Crystal record: Co2PCl (P3m1)

Co2PCl was built from Mn2PCl (P3m1; itself made from CdS by substitution) by replacing Mn by Co.

PBEsol: plane-wave DFT (VASP), gave the structure
PET-OMat-S: machine-learned potential, relaxed for itself

Computing times, on virtual CPUs of a shared server
Method | k-points | One run
PBEsol (VASP) | 14×14×5 | 2.9 min on 2 CPUs
PET-OMat-S | n/a | under 1 s on 1 CPU
One run is the wall time to compute the 4-atom cell from scratch, at fixed geometry with those k-points, plus any analysis of its bands, orbitals and charges, which differs between methods.

A machine-learned potential finds that this structure, once disturbed, distorts and gains at least 146 meV per atom. The formation energy's elemental references include orthorhombic P. The spins were started parallel, and another order may lie lower.

{"space_group": "P3m1 (No. 156)", "abc_angstrom": [3.006, 3.006, 7.173], "angles": [90, 90, 120], "sites": [["P", "1a", 0, 0, 0.3479], ["Cl", "1b", 0.3333, 0.6667, 0.8375], ["Co", "1b", 0.3333, 0.6667, 0.5231], ["Co", "1a", 0, 0, 0.0455]]}

Property | PBEsol | PET-OMat-S
Formation energy (eV/atom) | −0.119 | −0.124
Spin moment per atom (μB) | 0.50 | n/a
Volume per atom (Å³) | 14.04 | 15.02
Bulk modulus (GPa) | n/a | 81

It has no band gap in PBEsol.

At 0 K, PET-OMat-S finds it unstable, with imaginary vibration in a supercell of 64 atoms (down to 105i cm⁻¹).